Relaxed structures: Fe5Co6Ga

Films of Fe5Co6Ga with (001) faces were cut to different thicknesses. Each has the bulk's composition, and bare surfaces. Indices refer to the conventional cell of the ordered crystal (Immm). On the cubic axes of the simpler crystal in which Fe and Ga aren't told apart, (001) is of the type {110}. The in-plane lattice was held at the bulk's, and all atoms relaxed.

The (001) surface of Fe5Co6Ga (Immm), 6.0 Å film, spin-polarized, relaxed in PBEsol:
12
Lattice="3.9709 0 0 0 5.6204 0 0 0 17.0231" pbc="T T F"
Fe 0 2.81 6.498
Fe 0 0 6.555
Co 1.985 1.438 6.585
Co 1.985 4.182 6.585
Ga 1.985 0 8.512
Co 0 1.456 8.512
Fe 1.985 2.81 8.512
Co 0 4.165 8.512
Co 1.985 1.438 10.438
Co 1.985 4.182 10.438
Fe 0 0 10.468
Fe 0 2.81 10.525

The (001) surface of Fe5Co6Ga (Immm), 11.9 Å film, spin-polarized, relaxed in PBEsol:
24
Lattice="3.9709 0 0 0 5.6204 0 0 0 22.9822" pbc="T T F"
Fe 0 0 6.528
Fe 0 2.81 6.477
Co 1.985 1.439 6.606
Co 1.985 4.182 6.606
Ga 1.985 0 8.54
Co 0 1.444 8.497
Fe 1.985 2.81 8.493
Co 0 4.176 8.497
Fe 0 0 10.481
Co 1.985 1.424 10.538
Fe 0 2.81 10.493
Co 1.985 4.196 10.538
Co 0 1.386 12.444
Co 0 4.234 12.444
Fe 1.985 0 12.489
Fe 1.985 2.81 12.502
Ga 0 2.81 14.443
Fe 0 0 14.49
Co 1.985 1.366 14.485
Co 1.985 4.254 14.485
Co 0 1.371 16.376
Co 0 4.249 16.376
Fe 1.985 0 16.505
Fe 1.985 2.81 16.455

The (001) surface of Fe5Co6Ga (Immm), 17.9 Å film, spin-polarized, relaxed in PBEsol:
36
Lattice="3.9709 0 0 0 5.6204 0 0 0 28.9414" pbc="T T F"
Fe 0 0 6.534
Fe 0 2.81 6.482
Co 1.985 1.437 6.617
Co 1.985 4.183 6.617
Ga 1.985 0 8.543
Co 0 1.442 8.502
Fe 1.985 2.81 8.494
Co 0 4.178 8.502
Fe 0 0 10.486
Co 1.985 1.423 10.539
Fe 0 2.81 10.494
Co 1.985 4.197 10.539
Fe 1.985 0 12.48
Co 0 1.388 12.461
Fe 1.985 2.81 12.49
Co 0 4.232 12.461
Fe 0 0 14.471
Co 1.985 1.375 14.471
Ga 0 2.81 14.471
Co 1.985 4.246 14.471
Fe 1.985 0 16.461
Co 0 1.388 16.481
Fe 1.985 2.81 16.451
Co 0 4.232 16.481
Co 1.985 1.423 18.402
Fe 0 2.81 18.447
Co 1.985 4.197 18.402
Fe 0 0 18.456
Ga 1.985 0 20.399
Co 0 1.442 20.439
Fe 1.985 2.81 20.448
Co 0 4.178 20.439
Co 1.985 1.437 22.324
Co 1.985 4.183 22.324
Fe 0 0 22.407
Fe 0 2.81 22.459
